Zn5SeTe4 (I-4m2)

Zn5SeTe4 was built from Cd5SeTe4 (I-4m2; itself made from Zn5S4Se by substitution) by replacing Cd by Zn.

The geometry is from r2SCAN (VASP, 450 eV cutoff) under symmetry constraints. Single-point runs followed with the hybrid HSE06 (VASP). Values from PBEsol (VASP) and the machine-learned potential SevenNet-l3i5 follow a separate relaxation.

Computing times, on virtual CPUs of a shared Intel Xeon server
Method | k-points | One run
r2SCAN (VASP) | 6×6×6 | 3.4 min on 6 CPUs
PBEsol (VASP) | 6×6×6 | 3 min on 1 CPU
HSE06 (VASP) | 4×4×4 | 11 min on 16 CPUs
SevenNet-l3i5 | n/a | under 1 s on 1 CPU
One run is the wall time to compute the 10-atom cell from scratch, at fixed geometry with those k-points, plus any analysis of its bands, orbitals and charges, which differs between methods.

Spin-orbit coupling is left out of the properties listed below, though the crystal holds Te.

Tetragonal, I-4m2 (No. 119), with a = 4.268 Å, c = 30.013 Å
Se 2c (0, 1/2, 1/4)
Zn 4e (0, 0, 0.2942), 4e (0, 0, 0.1031), 2b (0, 0, 1/2)
Te 4f (1/2, 0, 0.1545), 4f (0, 1/2, 0.0515)

Property | r2SCAN | HSE06 | PBEsol | SevenNet-l3i5
Band gap (eV) | 1.65 | 2.04 | 1.09 | n/a
Formation energy (eV/atom) | −0.610 | n/a | −0.440 | −0.523
Volume per atom (Å³) | 27.33 | n/a | 26.79 | 28.32
Bulk modulus (GPa) | n/a | n/a | n/a | 48
Harmonic-mean electron mass (m_e) | 0.117 | n/a | 0.085 | n/a
Harmonic-mean hole mass (m_e) | 0.25 | n/a | 0.19 | n/a

In r2SCAN the gap is direct; the valence edge is mainly Te p; the conduction edge is mainly Zn s and Te s.

A sample of this composition has been made, with a cell that fits F-43m (Suthagar et al., 2012).

At 0 K, SevenNet-l3i5 finds no imaginary vibration in a supercell of 40 atoms.